Relaxed structures: Sb2O3

Biaxial strain was applied to Sb2O3 in the (001) plane. Positive strain is tensile. The atoms and the rest of the lattice relaxed, so that the only stress is the imposed one.

Sb2O3 (Pccn), +1.5% biaxial strain in the (001) plane, relaxed in PBEsol (VASP):
{"group": "Pccn", "cell": {"a": 4.977, "b": 12.446, "c": 5.371}, "sites": [["O", "4c", 0.25, 0.25, 0.4958], ["O", "8e", 0.1441, 0.0574, 0.1527], ["Sb", "8e", 0.0419, 0.1275, 0.8223]]}

Sb2O3 (Pccn), +3% biaxial strain in the (001) plane, relaxed in PBEsol (VASP):
{"group": "Pccn", "cell": {"a": 5.051, "b": 12.629, "c": 5.365}, "sites": [["O", "4c", 0.25, 0.25, 0.4938], ["O", "8e", 0.1445, 0.0587, 0.1532], ["Sb", "8e", 0.047, 0.1279, 0.8233]]}

Sb2O3 (Pccn), +4.5% biaxial strain in the (001) plane, relaxed in PBEsol (VASP):
{"group": "Pccn", "cell": {"a": 5.124, "b": 12.813, "c": 5.363}, "sites": [["O", "4c", 0.25, 0.25, 0.4916], ["O", "8e", 0.1451, 0.0603, 0.1535], ["Sb", "8e", 0.0518, 0.1285, 0.8242]]}

Sb2O3 (Pccn), +4.5% biaxial strain in the (001) plane, other dimensions held, relaxed in PBEsol (VASP):
{"group": "Pccn", "cell": {"a": 5.124, "b": 12.813, "c": 5.381}, "sites": [["O", "4c", 0.25, 0.25, 0.4908], ["O", "8e", 0.1457, 0.0602, 0.1526], ["Sb", "8e", 0.0521, 0.1284, 0.8244]]}
